Computed properties of NbWSe4 (P2/m)

NbWSe4 was derived from NbS2 (R-3m) by replacing 50% of the Nb by W in an ordered pattern, then replacing S by Se.

We optimised the atoms and lattice with plane-wave rVV10 in our DFT code, keeping the symmetry. We then ran the hybrid HSE06 (our DFT code) on the result. For comparison we relaxed it with r2SCAN+rVV10 (our DFT code) and BEEF-vdW (VASP).

Computing times, on virtual CPUs of a shared AMD EPYC server
Method | k-points | One run
rVV10 (our DFT code) | 7×11×6 | 71 s on 1 CPU
BEEF-vdW (VASP) | 7×11×6 | not given
r2SCAN+rVV10 (our DFT code) | 7×11×6 | 60 s on 1 CPU
HSE06 (our DFT code) | 6×9×5 | 68 s on 6 CPUs
One run is the wall time to compute the 6-atom cell from scratch, at fixed geometry with those k-points, plus any analysis of its bands, orbitals and charges, which differs between methods.

A machine-learned potential finds that this structure, once disturbed, distorts and gains at least 37 meV per atom. HSE06 tends to make a metal's bands too wide and its moments too large, so a GGA is often nearer to measurement. BEEF-vdW is a GGA with nonlocal correlation for dispersion forces, fitted with surface chemistry in mind. The density of states is a broadened average over interpolated bands, and can be 20% or more from the value at the Fermi level itself. The geometry comes from the rVV10 functional, which tends to make lattice constants too large, by up to about 3%.

The crystal is monoclinic, P2/m (No. 10), with a = 5.936 Å, b = 3.428 Å, c = 6.835 Å, β = 107.0°. Its sites are Se 2m (0.241, 0, 0.737), 2n (0.249, 1/2, 0.259); W 1a (0, 0, 0); Nb 1e (1/2, 1/2, 0).

Property | rVV10 | HSE06 | r2SCAN+rVV10 | BEEF-vdW
Formation energy (eV/atom) | −0.495 | n/a | −0.648 | −0.522
Volume per atom (Å³) | 22.17 | n/a | 21.49 | 23.00
Bulk modulus (GPa) | 44 | n/a | 44 | n/a
Density of states at E_F (states/eV per atom) | 0.52 | 0.37 | 0.47 | 0.49
Shear modulus (GPa) | 25 | n/a | 29 | n/a
Highest phonon at Γ (cm⁻¹) | 290 | n/a | 311 | n/a

It has no band gap in rVV10, and the states at the Fermi level are mainly W d, Se p and Nb d. It has none in HSE06 either. The tight-binding model GFN1-xTB disagrees on the volume per atom, giving 17.58 Å³.

At 0 K, rVV10 finds it unstable, with imaginary vibration at the zone centre (down to 36i cm⁻¹), though r2SCAN+rVV10 finds no imaginary vibration at the zone centre.